Relaxed structures: Ba2Mg2Ga

One point defect at a time was put into Ba2Mg2Ga: Ga-on-Mg antisite; Ga interstitial. The perfect cell has 40 atoms. Its lattice was held, and the atoms relaxed.

A neutral Ga-on-Mg antisite in Ba2Mg2Ga (C2/c), 40-atom cell, relaxed in r2SCAN:
40
Lattice="2.8279 7.6476 -7.5097 2.8281 -7.6476 -7.5096 -11.982 0.0001 0.0308" pbc="T T T"
Ba -4.685 0.542 -13.941
Ga -1.007 1.442 -13.099
Ba 2.507 0.486 -12.275
Ga -0.669 -0.998 -11.759
Mg -6.784 2.889 -11.668
Mg 3.334 -2.939 -10.855
Mg -2.642 0.817 -10.88
Ba -0.118 -4.187 -10.282
Ba -6.089 -0.502 -10.203
Ba -0.111 3.305 -10.203
Ga 3.5 2.347 -9.409
Ga -8.404 -5.347 -9.328
Ga -2.403 -1.504 -9.324
Ba 1.095 -0.548 -8.69
Ba -4.81 3.259 -8.579
Ba -4.811 -4.374 -8.477
Mg -2.097 -6.696 -7.923
Mg -8.145 -2.864 -7.851
Mg -2.131 0.987 -7.85
Mg -8.096 4.758 -7.853
Mg 1.743 -4.8 -7.157
Mg -4.23 -0.94 -7.064
Mg 1.747 2.866 -7.111
Mg -4.221 6.704 -7.041
Ba -7.537 0.54 -6.494
Ba -1.5 -3.286 -6.433
Ba -1.555 4.444 -6.388
Ga 2.056 -2.318 -5.676
Ga -3.868 1.527 -5.609
Ga -9.811 5.295 -5.567
Ba -6.231 -3.329 -4.758
Ba -0.24 0.573 -4.767
Ba -6.184 4.449 -4.749
Mg -3.547 -0.944 -4.114
Mg -9.422 2.8 -4.125
Mg -5.635 1.005 -3.376
Mg 0.334 -2.828 -3.344
Ba -8.893 -0.58 -2.681
Ga -5.313 -1.504 -1.858
Ba -1.644 -0.545 -1.01

A neutral Ga-on-Mg antisite in Ba2Mg2Ga (C2/c), 40-atom cell, relaxed in PBEsol (doubtful: it relaxed to a cell whose proportions differ from the given one's by over 8%):
40
Lattice="2.767 7.4101 -7.4562 2.7683 -7.4108 -7.4564 -11.8047 0.001 0.0012" pbc="T T T"
Ba -4.661 0.549 -13.86
Ga -1.018 1.434 -13.011
Ba 2.448 0.49 -12.187
Ga -0.665 -0.941 -11.658
Mg -6.641 2.805 -11.604
Mg 3.195 -2.874 -10.795
Mg -2.728 0.828 -10.825
Ba -0.156 -4.086 -10.248
Ba -6.043 -0.522 -10.154
Ba -0.151 3.161 -10.15
Ga -8.288 -5.242 -9.279
Ga -2.378 -1.473 -9.288
Ga 3.416 2.228 -9.348
Ba 1.082 -0.57 -8.637
Ba -4.739 3.124 -8.533
Ba -4.744 -4.274 -8.415
Mg -1.996 -6.47 -7.87
Mg -7.977 -2.795 -7.803
Mg -2.029 0.965 -7.782
Mg -7.931 4.59 -7.808
Mg 1.615 -4.658 -7.132
Mg -4.239 -0.896 -7.06
Mg 1.621 2.772 -7.075
Mg -4.227 6.507 -7.04
Ba -7.452 0.554 -6.486
Ba -1.513 -3.138 -6.405
Ba -1.568 4.348 -6.35
Ga 1.999 -2.203 -5.648
Ga -3.829 1.523 -5.588
Ga -9.669 5.156 -5.551
Ba -6.133 -3.175 -4.739
Ba -0.232 0.587 -4.717
Ba -6.091 4.344 -4.732
Mg -3.438 -0.896 -4.078
Mg -9.21 2.706 -4.095
Mg -5.642 0.972 -3.383
Mg 0.248 -2.753 -3.343
Ba -8.786 -0.61 -2.697
Ga -5.238 -1.483 -1.86
Ba -1.6 -0.576 -0.997

A neutral Ga interstitial in Ba2Mg2Ga (C2/c), 40-atom cell, relaxed in r2SCAN:
41
Lattice="2.8279 7.6476 -7.5097 2.8281 -7.6476 -7.5096 -11.982 0.0001 0.0308" pbc="T T T"
Ba -4.628 0.453 -13.917
Ga -1.047 1.586 -13.141
Ba 2.533 0.453 -12.365
Mg -0.838 -0.848 -11.688
Mg -6.748 2.809 -11.608
Mg 3.331 -3.127 -10.911
Mg -2.849 1.076 -10.815
Ba -6.093 -0.609 -10.34
Ba -0.12 3.38 -10.303
Ba -0.202 -4.256 -10.237
Ga 3.321 2.275 -9.595
Ga -2.42 -1.427 -9.382
Ga -8.244 -5.372 -9.177
Ba 1.171 -0.628 -8.773
Ba -4.804 -4.268 -8.47
Ba -4.721 3.392 -8.535
Mg -2.074 -6.573 -7.958
Mg -8.09 -2.781 -7.915
Mg -1.947 1.051 -7.884
Mg -8.253 4.521 -7.862
Mg 1.825 -4.839 -7.164
Mg -4.077 -0.857 -7.15
Mg 1.586 2.517 -7.118
Mg -4.086 6.799 -7.084
Ba -7.13 0.816 -6.781
Ba -1.523 4.438 -6.475
Ba -1.431 -3.176 -6.437
Ga 2.116 -2.439 -5.647
Ga 2.116 0.02 -5.646
Ga -3.876 1.621 -5.631
Ga 2.116 4.989 -5.647
Ba -6.32 -3.175 -4.826
Ba -6.228 4.437 -4.788
Ba -0.621 0.816 -4.483
Mg -3.673 -0.857 -4.112
Mg -9.336 2.517 -4.145
Mg -5.804 1.05 -3.38
Mg 0.34 -2.781 -3.349
Ba -8.922 -0.627 -2.489
Ga -5.331 -1.427 -1.88
Ba -1.658 -0.609 -0.923

A neutral Ga interstitial in Ba2Mg2Ga (C2/c), 40-atom cell, relaxed in PBEsol (doubtful: it relaxed to a cell whose proportions differ from the given one's by over 8%):
41
Lattice="2.767 7.4101 -7.4562 2.7683 -7.4108 -7.4564 -11.8047 0.001 0.0012" pbc="T T T"
Ba -4.625 0.453 -13.844
Ga -1.066 1.589 -13.064
Ba 2.497 0.452 -12.279
Mg -0.774 -0.809 -11.604
Mg -6.601 2.706 -11.515
Mg 3.177 -3.009 -10.841
Mg -2.9 1.031 -10.765
Ba -6.031 -0.636 -10.285
Ba -0.254 -4.145 -10.191
Ba -0.151 3.231 -10.24
Ga 3.234 2.179 -9.525
Ga -2.397 -1.424 -9.328
Ga -8.128 -5.231 -9.142
Ba 1.16 -0.653 -8.691
Ba -4.642 3.263 -8.478
Ba -4.746 -4.178 -8.431
Mg -1.995 -6.379 -7.902
Mg -7.928 -2.682 -7.854
Mg -1.868 0.995 -7.797
Mg -8.071 4.403 -7.827
Mg 1.704 -4.707 -7.155
Mg -4.098 -0.844 -7.133
Mg 1.501 2.474 -7.075
Mg -4.125 6.601 -7.067
Ba -7.039 0.835 -6.8
Ba -1.434 -3.05 -6.409
Ba -1.525 4.341 -6.438
Ga 2.07 -2.39 -5.608
Ga 2.068 0.057 -5.609
Ga -3.831 1.602 -5.606
Ga 2.071 4.909 -5.606
Ba -6.229 -3.051 -4.805
Ba -6.14 4.341 -4.773
Ba -0.625 0.836 -4.409
Mg -3.565 -0.845 -4.079
Mg -9.166 2.473 -4.138
Mg 0.263 -2.683 -3.358
Mg -5.794 0.995 -3.414
Ba -8.823 -0.654 -2.524
Ga -5.267 -1.425 -1.884
Ba -1.633 -0.64 -0.925
